Relaxed structures: Ba2IrO4

In Ba2IrO4, one Ir atom in 5 was replaced by P or Sc. All runs used one cell of 35 atoms, in which the atoms and the lattice relaxed.

Ba2IrO4 (I4/mmm), relaxed in PBEsol (VASP):
{"group": "I4/mmm", "cell": {"a": 3.993, "c": 13.185}, "sites": [["Ba", "4e", 0, 0, 0.3547], ["Ir", "2a", 0, 0, 0], ["O", "4c", 0, 0.5, 0], ["O", "4e", 0, 0, 0.1559]]}

P substituting for Ir in Ba2IrO4 (I4/mmm), 1 in 5, relaxed in PBEsol (VASP):
35
Lattice="8.22 -4.175 0.0023 3.9748 8.0796 0.0005 -6.0957 -1.9527 6.506" pbc="T T T"
O 8.321 -1.9 0.006
O 2.005 -0.161 0.035
O 10.228 0.22 0.022
O 4.205 6.081 0.017
P 4.431 7.638 0.014
O -0.011 0.009 1.424
Ba 6.241 -2.107 1.764
Ba 6.012 1.87 1.841
Ba 2.015 2.117 1.842
Ba 1.851 6.18 1.868
Ba 2.266 -2.24 1.951
O 8.17 0 2.049
O 4.08 -0.059 2.056
O 8.016 3.937 2.055
O 4.059 3.981 2.064
O -2.062 -2.006 4.443
O 1.925 1.997 4.437
O -2.07 2.053 4.431
O 2.114 -1.962 4.454
Ba -0.085 -0.077 4.62
Ba 3.998 0.033 4.638
Ba 0.132 3.902 4.554
Ba 4.132 -4.018 4.662
Ba 4.127 3.998 4.724
O 6.113 1.954 5.101
O 0.023 -1.998 6.416
O -1.778 -4.036 6.499
Ir -2.003 -2.035 6.502
Ir 2.118 -1.924 6.505
O -2.313 0.009 6.494
O 1.737 0.061 6.494
O -0.141 1.737 6.478
Ir -2.077 2.023 6.502
Ir 1.89 2.018 6.497
O 3.829 1.975 6.502

Sc substituting for Ir in Ba2IrO4 (I4/mmm), 1 in 5, relaxed in PBEsol (VASP):
{"group": "I4/m", "cell": {"a": 8.945, "c": 13.248}, "sites": [["Ba", "4e", 0, 0, 0.3553], ["Ba", "16i", 0.1001, 0.2978, 0.1462], ["Ir", "8h", 0.0958, 0.3002, 0.5], ["O", "4c", 0, 0.5, 0], ["O", "4e", 0, 0, 0.1608], ["O", "8h", 0.1011, 0.7919, 0], ["O", "8h", 0.1064, 0.8014, 0.5], ["O", "16i", 0.0988, 0.3006, 0.3452], ["Sc", "2a", 0, 0, 0]]}
